Relaxed structures: Fe2CoPt

Films of Fe2CoPt with (100) faces were cut to different thicknesses. Each has the bulk's composition, and bare surfaces. The in-plane lattice was held at the bulk's, and all atoms relaxed.

The (100) surface of Fe2CoPt (I-4m2), 3.6 Å film, spin-polarized, relaxed in PBEsol:
8
Lattice="7.4461 0 0 0 3.6169 0 0 0 14.8084" pbc="T T F"
Fe 3.873 1.808 6.419
Pt 5.763 0 6.548
Fe 1.573 0 6.552
Co 7.406 1.808 6.896
Co 3.683 0 7.912
Pt 2.04 1.808 8.261
Fe 5.296 1.808 8.257
Fe 0.15 0 8.389

The (100) surface of Fe2CoPt (I-4m2), 3.6 Å film, spin-polarized, relaxed in r2SCAN:
8
Lattice="7.7172 0 0 0 3.6345 0 0 0 14.8084" pbc="T T F"
Fe 4.148 1.817 6.353
Fe 1.533 0 6.482
Pt 5.995 0 6.66
Co 7.617 1.817 6.95
Co 3.758 0 7.859
Pt 2.136 1.817 8.149
Fe 5.392 1.817 8.326
Fe 0.29 0 8.455

The (100) surface of Fe2CoPt (I-4m2), 5.4 Å film, spin-polarized, relaxed in PBEsol:
12
Lattice="7.4461 0 0 0 3.6169 0 0 0 16.6169" pbc="T T F"
Fe 1.727 0 6.487
Pt 5.62 0 6.509
Co 0.019 1.808 6.6
Fe 3.778 1.808 6.621
Fe 0.023 0 8.308
Co 3.715 0 8.308
Pt 1.881 1.808 8.308
Fe 5.601 1.808 8.308
Co 0.019 1.808 10.017
Fe 3.778 1.808 9.996
Fe 1.727 0 10.13
Pt 5.62 0 10.108

The (100) surface of Fe2CoPt (I-4m2), 5.4 Å film, spin-polarized, relaxed in r2SCAN:
12
Lattice="7.7172 0 0 0 3.6345 0 0 0 16.6169" pbc="T T F"
Fe 1.808 0 6.462
Pt 5.85 0 6.494
Co 0.006 1.817 6.586
Fe 3.937 1.817 6.652
Fe 0.013 0 8.308
Co 3.847 0 8.308
Pt 1.939 1.817 8.308
Fe 5.728 1.817 8.308
Co 0.006 1.817 10.031
Fe 3.937 1.817 9.965
Pt 5.85 0 10.123
Fe 1.808 0 10.155

The (100) surface of Fe2CoPt (I-4m2), 7.2 Å film, spin-polarized, relaxed in PBEsol:
16
Lattice="7.4461 0 0 0 3.6169 0 0 0 18.4253" pbc="T T F"
Fe 1.642 0 6.501
Pt 5.65 0 6.472
Co 0.007 1.808 6.622
Fe 3.779 1.808 6.643
Co 3.731 0 8.227
Pt 1.87 1.808 8.32
Fe 5.636 1.808 8.273
Fe 0.023 0 8.355
Pt 5.593 0 10.106
Fe 3.746 1.808 10.07
Fe 1.913 0 10.152
Co 0.008 1.808 10.198
Fe 0.056 0 11.783
Co 3.73 0 11.803
Fe 5.365 1.808 11.924
Pt 1.927 1.808 11.954

The (100) surface of Fe2CoPt (I-4m2), 7.2 Å film, spin-polarized, relaxed in r2SCAN:
16
Lattice="7.7172 0 0 0 3.6345 0 0 0 18.4253" pbc="T T F"
Fe 1.61 0 6.509
Pt 5.866 0 6.474
Co 7.637 1.817 6.627
Fe 4.026 1.817 6.697
Pt 1.981 1.817 8.242
Co 3.891 0 8.293
Fe 5.818 1.817 8.309
Fe 0.04 0 8.369
Fe 1.959 0 10.117
Co 0.032 1.817 10.132
Fe 3.899 1.817 10.057
Pt 5.839 0 10.183
Fe 0.167 0 11.729
Co 3.779 0 11.798
Fe 5.468 1.817 11.916
Pt 2.007 1.817 11.951
